Relaxed structures: Ni3In2Bi2

Films of Ni3In2Bi2 with (001) faces were cut to different thicknesses. Each has the bulk's composition, and bare surfaces. Indices refer to the conventional cell of the ordered crystal (C2/m). The in-plane lattice was held at the bulk's, and all atoms relaxed.

The (001) surface of Ni3In2Bi2 (C2/m), 5.2 Å film, relaxed in PBE:
7
Lattice="6.7779 0 0 -1.2885 3.9757 0 0 0 16.4285" pbc="T T F"
Bi 5.228 3.891 6.417
In 2.262 2.93 7.302
Ni 4.458 1.445 7.48
Ni 1.681 0.545 8.214
Ni 4.393 3.621 8.949
In -0.189 2.136 9.126
Bi 3.624 1.174 10.012

The (001) surface of Ni3In2Bi2 (C2/m), 15.7 Å film, relaxed in PBE:
21
Lattice="6.7779 0 0 -1.2885 3.9757 0 0 0 26.9009" pbc="T T F"
In 1.557 2.701 6.717
Ni 3.689 1.195 6.89
Bi 4.653 3.705 7.074
Ni 1.47 0.476 8.066
Bi 3.738 1.211 9.497
In 0.212 2.265 9.538
Ni 4.797 3.751 9.835
Ni 5.595 1.813 11.758
In 3.359 3.285 12.044
Bi 1.063 0.345 12.325
Ni 3.362 1.09 13.45
Bi 5.661 1.835 14.576
In 2.077 2.87 14.857
Ni 1.13 0.366 15.143
Ni 0.639 2.404 17.066
Bi 2.987 0.968 17.404
In 5.224 3.89 17.363
Ni 5.254 1.703 18.835
Bi 0.783 2.45 19.827
Ni 3.036 0.984 20.011
In 3.879 3.454 20.184
